Relaxed structures: Al4PAs2Sb

In Al4PAs2Sb, one Sb atom in 4 was replaced by Ge or Te. All runs used one cell of 32 atoms, in which the atoms and the lattice relaxed.

Al4PAs2Sb (Pm), relaxed in PBEsol (GPAW):
{"group": "Pm", "cell": {"a": 6.658, "b": 4.05, "c": 7.028, "beta": 90.02}, "sites": [["Al", "1a", 0.0159, 0, 0.1667], ["Al", "1a", 0.5044, 0, 0.8566], ["Al", "1b", 0.505, 0.5, 0.3115], ["Al", "1b", 0.9754, 0.5, 0.6655], ["As", "1a", 0.8734, 0, 0.8413], ["As", "1b", 0.878, 0.5, 0.3248], ["P", "1a", 0.3774, 0, 0.1704], ["Sb", "1b", 0.3708, 0.5, 0.6632]]}

Ge substituting for Sb in Al4PAs2Sb (Pm), 1 in 4, relaxed in PBEsol (GPAW):
32
Lattice="-6.6711 0 -7.069 6.6655 0 -7.0638 6.6683 -7.932 0.0026" pbc="T T T"
Al 6.77 -7.923 -12.954
P 2.504 -3.977 -12.96
Al 3.379 -5.949 -11.929
Al 3.364 -1.985 -11.947
As 5.852 -5.949 -11.797
Sb 2.459 -5.949 -9.468
Ge 9.107 -5.949 -9.519
Sb 2.463 -1.931 -9.465
Al 6.651 -5.949 -9.437
Al -0.178 -1.983 -9.436
As 5.834 -7.913 -8.172
As -0.868 -3.972 -8.166
As 5.834 -3.985 -8.172
Al 10.012 -7.762 -8.1
Al 3.393 -3.95 -8.046
Al -3.276 -0.016 -8.048
P 2.507 -7.919 -5.868
Al 6.771 -7.925 -5.884
P 9.175 -7.921 -5.891
Al 0.105 -3.975 -5.89
P 2.507 -3.979 -5.868
Al 6.771 -3.973 -5.884
Al 3.367 -1.981 -4.881
As 5.825 -5.949 -4.752
As -0.825 -1.985 -4.758
As 5.844 -1.981 -4.755
Al 3.334 -5.949 -4.745
Al 6.498 -5.949 -2.377
Al -0.175 -1.983 -2.369
Sb 2.466 -2.035 -2.398
As 5.803 -7.926 -1.097
Al 3.347 -4.136 -1.037

Te substituting for Sb in Al4PAs2Sb (Pm), 1 in 4, relaxed in PBEsol (GPAW):
32
Lattice="-6.6374 0 -7.0632 6.6279 0 -7.0542 6.6327 -8.1066 0.0045" pbc="T T T"
Al 0.088 -0.008 -12.952
P 2.488 -4.073 -12.908
Al 3.354 -6.08 -11.907
Al 3.345 -2.039 -11.936
As 5.839 -6.08 -11.833
Sb 2.481 -6.08 -9.421
Al 6.352 -6.08 -9.414
Te 9.088 -6.08 -9.423
Al -0.188 -2.034 -9.43
Sb 2.454 -2.033 -9.448
As -0.841 -4.063 -8.183
As 5.808 -4.039 -8.162
As -0.825 -0.015 -8.166
Al -3.28 -0.009 -8.052
Al 3.352 -4.045 -8.048
Al 3.359 -0.065 -8.028
Al 6.725 -4.052 -5.872
Al 0.093 -4.046 -5.894
Al 0.092 -0.001 -5.876
P 9.125 -8.087 -5.844
P 2.492 -4.043 -5.844
P -4.141 -0.01 -5.848
Al 3.358 -6.08 -4.947
Al 3.35 -2.015 -4.878
As 5.818 -6.08 -4.753
As -0.809 -2.028 -4.772
As 5.824 -2.025 -4.767
Al 6.479 -6.08 -2.36
Al -0.183 -2.019 -2.372
Sb 2.459 -2.021 -2.389
As 5.796 -8.097 -1.119
Al 3.364 -3.989 -0.969
